Crystal record: As2O2Se (I4/mmm)

This crystal was modelled from Bi2O2Se (I4/mmm) by replacing Bi by As.

We optimised the atoms and lattice with plane-wave r2SCAN in VASP, keeping the symmetry. We then ran RPA@r2SCAN (VASP) on the result. For comparison we relaxed it with PBEsol (VASP) and the machine-learned potential MACE-MPA-0.

Computing times, on virtual CPUs of a shared Intel Xeon server
Method | k-points | One run
r2SCAN (VASP) | 10×10×10 | not given
r2SCAN (GPAW) | 10×10×10 | 2.6 min on 8 CPUs
PBEsol (VASP) | 10×10×10 | not given
MS2 (GPAW) | 10×10×10 | 5.5 min on 4 CPUs
MS0 (VASP) | 10×10×10 | not given
HSE06 (VASP) | 10×10×10 | not given
RPA@r2SCAN (VASP) | n/a | not given
MACE-MPA-0 | n/a | under 1 s on 1 CPU
One run is the wall time to compute the 5-atom cell from scratch, at fixed geometry with those k-points, plus any analysis of its bands, orbitals and charges, which differs between methods. HSE06 (VASP) takes its exact exchange from every second k-point along each axis. The RPA's time for a cell covers about twenty starts of its program, on the primitive cell and several k-meshes, which count as one run.

A machine-learned potential finds that this structure, once disturbed, distorts and gains at least 258 meV per atom. The RPA's numerical error is about 5 meV per atom in a crystal with a clear gap and 15 in one without, or at times three times that, so it doesn't resolve smaller differences. The density of states is a broadened average over interpolated bands, and can be 20% or more from the value at the Fermi level itself.

data_As2O2Se
_symmetry_space_group_name_H-M 'I4/mmm'
_symmetry_Int_Tables_number 139
_cell_length_a 3.572
_cell_length_b 3.572
_cell_length_c 11.162
_cell_angle_alpha 90
_cell_angle_beta 90
_cell_angle_gamma 90
loop_
_atom_site_label
_atom_site_fract_x
_atom_site_fract_y
_atom_site_fract_z
O1 0 0.5 0.25
Se1 0 0 0
As1 0 0 0.3497

Property | Method and value
Formation energy (eV/atom) | r2SCAN gives −0.454, PBEsol gives −0.591, RPA@r2SCAN gives −0.504, MACE-MPA-0 gives −0.546
Volume per atom (Å³) | r2SCAN gives 14.25, PBEsol gives 13.94, MACE-MPA-0 gives 14.80
Density of states at E_F (states/eV per atom) | r2SCAN gives 0.04, PBEsol gives 0.06
Highest phonon at Γ (cm⁻¹) | PBEsol gives 454, MACE-MPA-0 gives 472

It has no band gap in r2SCAN, and the states at the Fermi level are mainly Se p. In GPAW, r2SCAN gives a formation energy of −0.403 eV/atom.

At 0 K, PBEsol finds it unstable, with imaginary vibration at the zone centre (down to 185i cm⁻¹).